Relaxed structures: Cu2GaAsSe4

Films of Cu2GaAsSe4 with (100) faces were cut to different thicknesses. Each has the bulk's composition, and bare surfaces. Indices refer to the conventional cell of the ordered crystal (I-42m). The in-plane lattice was held at the bulk's, and all atoms relaxed.

Cu2GaAsSe4 (I-42m), relaxed in PBEsol:
{"group": "I-42m", "cell": {"a": 5.678, "c": 11.221}, "sites": [["As", "2b", 0, 0, 0.5], ["Cu", "4d", 0, 0.5, 0.25], ["Ga", "2a", 0, 0, 0], ["Se", "8i", 0.2358, 0.2358, 0.1367]]}

The (100) surface of Cu2GaAsSe4 (I-42m), 5.7 Å film, relaxed in r2SCAN:
16
Lattice="5.7093 0 0 0 11.3277 0 0 0 18.5147" pbc="T T F"
Se 4.06 3.927 6.277
Se 1.649 7.401 6.277
Ga 2.855 5.664 7.129
As 2.855 0 8.166
Cu 4.879 3.087 8.232
Cu 0.83 8.241 8.232
Se 1.197 4.264 8.867
Se 4.512 7.064 8.867
Se 4.052 1.4 9.648
Se 1.657 9.928 9.648
Cu 2.025 2.577 10.282
As 0 5.664 10.349
Cu 3.685 8.751 10.282
Ga 0 0 11.386
Se 1.206 1.737 12.237
Se 4.504 9.591 12.237

The (100) surface of Cu2GaAsSe4 (I-42m), 5.7 Å film, relaxed in PBEsol:
16
Lattice="5.6779 0 0 0 11.2205 0 0 0 18.5147" pbc="T T F"
Se 4.02 3.84 6.308
Se 1.658 7.38 6.308
Ga 2.839 5.61 7.152
As 2.839 0 8.197
Cu 4.862 3.081 8.276
Cu 0.815 8.139 8.276
Se 1.218 4.213 8.835
Se 4.46 7.008 8.835
Se 4.057 1.398 9.679
Se 1.621 9.823 9.679
Cu 2.024 2.529 10.238
Cu 3.654 8.691 10.238
As 0 5.61 10.318
Ga 0 0 11.363
Se 1.181 1.77 12.207
Se 4.497 9.45 12.207

The (100) surface of Cu2GaAsSe4 (I-42m), 8.5 Å film, relaxed in r2SCAN:
24
Lattice="5.7093 0 0 0 11.3277 0 0 0 21.3526" pbc="T T F"
Se 4.732 4.759 6.524
Se 0.978 6.569 6.524
As 2.855 0 7.761
Ga 2.855 5.664 7.847
Cu 5.303 3.27 8.19
Cu 0.406 8.058 8.19
Se 4.25 1.388 9.227
Se 1.459 9.94 9.227
Se 1.569 4.055 9.264
Se 4.14 7.272 9.264
Ga 0 0 10.676
Cu 2.855 2.657 10.676
As 0 5.664 10.676
Cu 2.855 8.67 10.676
Se 1.459 1.388 12.125
Se 4.14 4.055 12.089
Se 1.569 7.272 12.089
Se 4.25 9.94 12.125
Cu 0.406 3.27 13.162
Cu 5.303 8.058 13.162
Ga 2.855 5.664 13.506
As 2.855 0 13.592
Se 0.978 4.759 14.829
Se 4.732 6.569 14.829

The (100) surface of Cu2GaAsSe4 (I-42m), 8.5 Å film, relaxed in PBEsol:
24
Lattice="5.6779 0 0 0 11.2205 0 0 0 21.3526" pbc="T T F"
Se 4.725 4.728 6.528
Se 0.953 6.493 6.528
As 2.839 0 7.753
Ga 2.839 5.61 7.865
Cu 5.259 3.261 8.213
Cu 0.419 7.959 8.213
Se 4.215 1.394 9.218
Se 1.463 9.826 9.218
Se 1.547 4.004 9.275
Se 4.131 7.216 9.275
Ga 0 0 10.676
Cu 2.839 2.633 10.676
As 0 5.61 10.676
Cu 2.839 8.588 10.676
Se 1.463 1.394 12.135
Se 4.131 4.004 12.078
Se 1.547 7.216 12.078
Se 4.215 9.826 12.135
Cu 0.419 3.261 13.139
Cu 5.259 7.959 13.139
Ga 2.839 5.61 13.488
As 2.839 0 13.599
Se 0.953 4.728 14.824
Se 4.725 6.493 14.824

The (100) surface of Cu2GaAsSe4 (I-42m), 11.4 Å film, relaxed in r2SCAN:
32
Lattice="5.7093 0 0 0 11.3277 0 0 0 24.1904" pbc="T T F"
Se 3.635 3.722 6.526
Se 2.074 7.606 6.526
Ga 2.855 5.664 7.486
As 2.855 0 7.926
Cu 5.133 3.279 8.184
Cu 0.576 8.049 8.184
Se 1.322 4.263 9.146
Se 4.388 7.064 9.146
Se 4.162 1.376 9.415
Se 1.548 9.952 9.415
Cu 2.576 2.824 10.614
Cu 3.134 8.504 10.614
As 0 5.664 10.732
Ga 0 0 10.778
Se 1.178 1.623 12.122
Se 4.033 4.041 12.068
Se 1.676 7.287 12.068
Se 4.531 9.705 12.122
Ga 2.855 5.664 13.413
As 2.855 0 13.459
Cu 5.43 2.84 13.577
Cu 0.279 8.488 13.577
Se 1.307 4.288 14.775
Se 4.402 7.04 14.775
Se 4.176 1.4 15.044
Se 1.533 9.927 15.044
Cu 2.279 2.385 16.006
Cu 3.431 8.943 16.006
As 0 5.664 16.265
Ga 0 0 16.704
Se 0.78 1.942 17.664
Se 4.929 9.386 17.664

The (100) surface of Cu2GaAsSe4 (I-42m), 11.4 Å film, relaxed in PBEsol:
32
Lattice="5.6779 0 0 0 11.2205 0 0 0 24.1904" pbc="T T F"
Se 3.511 3.604 6.614
Se 2.167 7.617 6.614
Ga 2.839 5.61 7.554
As 2.839 0 7.933
Cu 5.078 3.275 8.224
Cu 0.6 7.946 8.224
Se 1.313 4.204 9.159
Se 4.365 7.017 9.159
Se 4.138 1.376 9.432
Se 1.54 9.845 9.432
Cu 2.557 2.78 10.61
Cu 3.121 8.441 10.61
Ga 0 0 10.8
As 0 5.61 10.769
Se 4.022 3.981 12.042
Se 1.656 7.239 12.042
Se 1.183 1.629 12.148
Se 4.495 9.591 12.148
As 2.839 0 13.422
Ga 2.839 5.61 13.391
Cu 5.396 2.831 13.58
Cu 0.282 8.39 13.58
Se 1.299 4.235 14.758
Se 4.379 6.986 14.758
Se 4.152 1.407 15.031
Se 1.526 9.814 15.031
Cu 2.239 2.335 15.967
Cu 3.439 8.885 15.967
As 0 5.61 16.258
Ga 0 0 16.637
Se 0.672 2.006 17.576
Se 5.006 9.214 17.576

The (100) surface of Cu2GaAsSe4 (I-42m), 14.2 Å film, relaxed in r2SCAN:
40
Lattice="5.7093 0 0 0 11.3277 0 0 0 27.0283" pbc="T T F"
Se 4.785 4.791 6.538
Se 0.924 6.537 6.538
As 2.855 0 7.739
Ga 2.855 5.664 7.887
Cu 5.359 3.274 8.2
Cu 0.35 8.054 8.2
Se 4.237 1.419 9.203
Se 1.472 9.909 9.203
Se 1.632 4.03 9.263
Se 4.077 7.298 9.263
Ga 0 0 10.53
As 0 5.664 10.66
Cu 2.951 2.728 10.755
Cu 2.758 8.6 10.755
Se 1.33 1.477 11.984
Se 4.38 9.85 11.984
Se 4.247 4.14 12.187
Se 1.462 7.188 12.187
As 2.855 0 13.514
Cu 0 2.759 13.514
Ga 2.855 5.664 13.514
Cu 0 8.569 13.514
Se 1.462 4.14 14.842
Se 4.247 7.188 14.842
Se 4.38 1.477 15.044
Se 1.33 9.85 15.044
Cu 2.758 2.728 16.274
Cu 2.951 8.6 16.274
As 0 5.664 16.369
Ga 0 0 16.498
Se 1.472 1.419 17.825
Se 4.077 4.03 17.765
Se 1.632 7.298 17.765
Se 4.237 9.909 17.825
Cu 0.35 3.274 18.829
Cu 5.359 8.054 18.829
Ga 2.855 5.664 19.141
As 2.855 0 19.289
Se 0.924 4.791 20.49
Se 4.785 6.537 20.49

The (100) surface of Cu2GaAsSe4 (I-42m), 14.2 Å film, relaxed in PBEsol:
40
Lattice="5.6779 0 0 0 11.2205 0 0 0 27.0283" pbc="T T F"
Se 4.763 4.745 6.551
Se 0.915 6.476 6.551
As 2.839 0 7.758
Ga 2.839 5.61 7.903
Cu 5.306 3.266 8.238
Cu 0.372 7.954 8.238
Se 4.194 1.427 9.221
Se 1.484 9.793 9.221
Se 1.606 3.977 9.285
Se 4.072 7.243 9.285
Ga 0 0 10.543
As 0 5.61 10.648
Cu 2.927 2.71 10.776
Cu 2.751 8.51 10.776
Se 1.327 1.475 12.003
Se 4.351 9.745 12.003
Se 4.233 4.085 12.185
Se 1.445 7.136 12.185
As 2.839 0 13.514
Cu 0 2.737 13.514
Ga 2.839 5.61 13.514
Cu 0 8.484 13.514
Se 1.445 4.085 14.843
Se 4.233 7.136 14.843
Se 4.351 1.475 15.026
Se 1.327 9.745 15.026
Cu 2.751 2.71 16.252
Cu 2.927 8.51 16.252
As 0 5.61 16.381
Ga 0 0 16.485
Se 4.072 3.977 17.744
Se 1.606 7.243 17.744
Se 1.484 1.427 17.807
Se 4.194 9.793 17.807
Cu 0.372 3.266 18.791
Cu 5.306 7.954 18.791
Ga 2.839 5.61 19.125
As 2.839 0 19.271
Se 0.915 4.745 20.477
Se 4.763 6.476 20.477
